Crystal record: C26H12Se8 (P-1)

C26H12Se8 was built from C26H12S8 (P-1) by replacing S by Se.

How was it computed?
The geometry is from rVV10 (our DFT code, 420 eV cutoff) under symmetry constraints. Values from the hybrid HSE06+D3(BJ) (our DFT code) follow a separate relaxation.

Computing times, on virtual CPUs of a shared AMD EPYC server
Method | k-points | One run
rVV10 (our DFT code) | 4×2×2 | 85 s on 6 CPUs
mBEEF (VASP) | 4×2×2 | not given
r2SCAN+D3(BJ) (our DFT code) | 4×2×2 | 74 s on 8 CPUs
DD-RSH-CAM (VASP) | 2×1×1 | not given
HSE06+D3(BJ) (our DFT code) | 3×2×2 | 2.1 min on 12 CPUs
HSE06+D3(BJ) (VASP) | 2×1×1 | not given
One run is the wall time to compute the 92-atom cell from scratch, at fixed geometry with those k-points, plus any analysis of its bands, orbitals and charges, which differs between methods. One run of DD-RSH-CAM (VASP) leaves out the run for its permittivity. Semilocal runs correct the energies, forces and stresses of HSE06+D3(BJ) (our DFT code) for a coarse k-mesh, and a single run's time leaves them out.

An atom moved by 1.7 Å as the cell relaxed, so its bonds may not be those that it was built with. The formation energy's elemental references include diamond-cubic C. HSE06+D3(BJ) (our DFT code): In tests on layered crystals, this functional made a layer's own lattice about 1% too small, and put the layers about 3% too close. The HSE06+D3(BJ) k-mesh is coarse, which can put its gap about 0.05 eV off.

Where are the atoms?
The crystal is triclinic (P-1). Its primitive cell in extended XYZ format, in Å:
92
Lattice="6.3932 0.0551 -0.1519 -0.3113 13.512 0.3398 -2.3561 -4.3567 14.4467" pbc="T T T"
H 0.113 3.167 11.971
H 3.613 6.044 2.663
H 1.061 1.631 10.057
H 2.664 7.58 4.578
H -0.512 -0.328 9.41
H 4.238 9.539 5.225
H 2.581 -0.899 12.533
H 1.145 10.109 2.102
H 0.499 -2.386 13.779
H 3.226 11.597 0.856
H 1.056 0.778 0.828
H 2.669 8.433 13.807
H 2.467 8.067 1.196
H 1.258 1.144 13.438
H -1.724 5.15 14.406
H 5.449 4.06 0.229
H -0.857 6.367 12.296
H 4.582 2.844 2.339
H 3.534 4.678 11.255
H 0.192 4.532 3.38
H -0.62 4.339 9.765
H 4.346 4.871 4.87
H 1.539 3.694 8.525
H 2.187 5.517 6.109
C -0.374 2.306 11.522
C 4.1 6.905 3.112
C 0.088 1.487 10.528
C 3.638 7.724 4.107
C -0.78 0.414 10.162
C 4.506 8.796 4.473
C 4.432 0.372 10.714
C -0.706 8.838 3.92
C 3.347 -0.559 10.549
C 0.378 9.769 4.086
C 2.477 -1.098 11.468
C 1.248 10.308 3.167
C 1.449 -1.945 10.947
C 2.277 11.155 3.687
C 1.494 -2.11 9.563
C 2.232 11.32 5.072
C -0.813 10.242 11.001
C 4.539 -1.031 3.633
C 0.337 -2.634 11.576
C 3.389 11.844 3.059
C -0.049 -2.821 12.941
C 3.775 12.032 1.693
C -1.17 -3.608 13.141
C 4.896 12.819 1.494
C -1.796 -3.971 14.377
C 5.522 13.182 0.257
C 2.592 8.661 0.297
C 1.133 0.55 14.338
C -0.687 5.065 14.075
C 4.413 4.145 0.559
C -0.209 5.742 12.914
C 3.934 3.468 1.721
C 1.122 5.532 12.601
C 2.604 3.679 2.034
C 1.874 6.05 11.493
C 1.852 3.16 3.142
C 3.031 5.583 10.906
C 0.694 3.628 3.729
C 3.494 6.33 9.778
C 0.232 2.881 4.857
C 2.684 7.417 9.447
C 1.042 1.793 5.188
C 4.706 7.109 7.887
C -0.98 2.101 6.748
C 4.632 6.159 8.903
C -0.907 3.051 5.732
C -0.7 5.149 9.039
C 4.426 4.061 5.596
C 0.24 5.311 8.044
C 3.485 3.9 6.591
C 1.404 4.517 7.813
C 2.322 4.694 6.822
Se 4.312 1.816 11.972
Se -0.587 7.394 2.662
Se 2.897 -1.152 8.765
Se 0.829 10.363 5.87
Se -0.273 10.396 9.189
Se 3.999 -1.186 5.445
Se 4.191 9.327 11.654
Se -0.465 -0.116 2.98
Se 1.93 4.393 13.917
Se 1.796 4.818 0.718
Se 1.212 7.622 10.594
Se 2.514 1.588 4.041
Se 3.285 8.376 7.919
Se 0.441 0.835 6.716
Se -0.196 6.82 6.915
Se 3.922 2.39 7.72

What does the calculation predict?
Property | rVV10 | HSE06+D3(BJ)
Band gap (eV) | 1.45 | 2.31
Formation energy (eV/atom) | 0.167 | 0.235
Volume per atom (Å³) | 13.62 | 13.37

In rVV10 the gap is indirect; the valence edge is mainly C p; the conduction edge is mainly C p.

What is known of its stability?
At 0 K, r2SCAN+D3(BJ) in our DFT code finds no imaginary vibration at the zone centre. In rVV10 it is unstable against its elements.